Crystal record: Hf3ScGe4Sb4 (P-1)

Hf3ScGe4Sb4 was built from HfGeSb (P4/nmm) by replacing 25% of the Hf by Sc in an ordered pattern, then rearranging the Sc and Hf atoms into a pattern of space group P-1.

How was it computed?
r2SCAN: meta-GGA DFT (VASP), gave the structure
PBEsol: plane-wave DFT (VASP), relaxed for itself
PET-OMat-S: machine-learned potential, relaxed for itself

Computing times, on virtual CPUs of a shared Intel Xeon server
Method | k-points | One run
r2SCAN (VASP) | 4×4×4 | not given
r2SCAN (GPAW) | 4×4×4 | 89 min on 8 CPUs
PBEsol (VASP) | 4×4×4 | not given
PET-OMat-S | n/a | under 1 s on 1 CPU
One run is the wall time to compute the 24-atom cell from scratch, at fixed geometry with those k-points, plus any analysis of its bands, orbitals and charges, which differs between methods.

The density of states is a broadened average over interpolated bands, and can be 20% or more from the value at the Fermi level itself. The k-mesh alone can make changes of about 3% in the density of states, so its trend here is hardly resolved.

Where are the atoms?
Triclinic, P-1 (No. 2), with a = 7.599 Å, b = 7.604 Å, c = 9.445 Å, α = 90.0°, β = 113.7°, γ = 90.0°
Ge 2i (0.374, 0.126, 0.000), 2i (0.125, 0.375, 0.999), 2i (0.375, 0.624, 0.000), 2i (0.876, 0.125, 0.000)
Sb 2i (0.316, 0.126, 0.384), 2i (0.178, 0.376, 0.607), 2i (0.318, 0.624, 0.388), 2i (0.820, 0.126, 0.389)
Sc 2i (1/2, 0.123, 0.750)
Hf 2i (0.001, 0.626, 0.752), 2i (0.499, 0.374, 0.248), 2i (0.001, 0.124, 0.752)

What does the calculation predict?
Method | Formation energy (eV/atom) | Volume per atom (Å³) | Bulk modulus (GPa) | Density of states within 0.4 eV of E_F (states/eV per atom)
r2SCAN | −0.527 | 20.82 | n/a | 0.38
PBEsol | −0.568 | 20.32 | n/a | 0.40
PET-OMat-S | −0.467 | 21.16 | 86 | n/a

It has no band gap in r2SCAN.

What is known of its stability?
At 0 K, PET-OMat-S finds no imaginary vibration at the zone centre.